Crystal record: Sr3SiO5 (P-43m)

Sr3SiO5 was modelled from Ba3SiO5 (P-43m) by replacing Ba by Sr.

Structure relaxed by HSE06 in the program VASP. Also run on that structure: G0W0@HSE06 (VASP). Relaxed separately: r2SCAN (VASP).

Computing times, on virtual CPUs of a shared AMD EPYC server
Method | k-points | One run
HSE06 (VASP) | 3×3×3 | 5.4 min on 4 CPUs
r2SCAN (VASP) | 4×4×4 | 1.9 min on 1 CPU
M05 (VASP) | 3×3×3 | 4.4 min on 4 CPUs
G0W0@HSE06 (VASP) | 2×2×2 | 4.1 min on 16 CPUs
evGW0@r2SCAN (VASP) | 2×2×2 | 7.1 min on 8 CPUs
G0W0+BSE (VASP) | 5×5×5 | 11 min on 16 CPUs
One run is the wall time to compute the 9-atom cell from scratch, at fixed geometry with those k-points, plus any analysis of its bands, orbitals and charges, which differs between methods. Semilocal runs correct the energies, forces and stresses of HSE06 (VASP) for a coarse k-mesh, and a single run's time leaves them out. The time of a method with +BSE in its name includes its semilocal bands and screening, but not the run whose gap it borrows.

The G0W0@HSE06 gap is rough, as its basis and k-mesh aren't fully converged. The HSE06 k-mesh is coarse, which can put its gap about 0.05 eV off.

The crystal is cubic (P-43m). Its primitive cell in POSCAR format:
Sr3SiO5
1.0
5.2245 0 0
0 5.2245 0
0 0 5.2245
O Si Sr
5 1 3
Direct
0.5 0.5 0.5
0.1807 0.1807 0.1807
0.1807 0.8193 0.8193
0.8193 0.8193 0.1807
0.8193 0.1807 0.8193
0 0 0
0 0.5 0.5
0.5 0 0.5
0.5 0.5 0

Sr has 6 O at 2.54 to 2.61 Å; Si has 4 O at 1.64 Å.

Property | Method and value
Band gap (eV) | HSE06 gives 4.52, G0W0@HSE06 gives 5.32, r2SCAN gives 3.51
Formation energy (eV/atom) | HSE06 gives −3.013, r2SCAN gives −3.179
Volume per atom (Å³) | HSE06 gives 15.84, r2SCAN gives 15.86
Harmonic-mean electron mass (m_e) | r2SCAN gives 0.420

In HSE06 the gap is direct; the valence edge is mainly O p; the conduction edge is mainly Sr s and O s. The self-consistent evGW0@r2SCAN in the program VASP gives a band gap of 5.12 eV. TASK in the program GPAW has no result, as it didn't converge within the allowed steps. TASK in the program GPAW has no result, as it didn't converge within the allowed steps. Excitons were added by the Bethe-Salpeter equation (G0W0+BSE, in VASP), on PBEsol bands moved rigidly to the gap of G0W0@HSE06. The equation's k-mesh and limited bands can put its refractive index 5% off, or 10% near the absorption edge. Too narrow a borrowed gap puts the excitons too low by as much, and an index too high. In G0W0+BSE, the mean refractive index at 589 nm is 1.82.

At 0 K, PBEsol in the program VASP finds it unstable, with imaginary vibration at the zone centre (down to 38i cm⁻¹).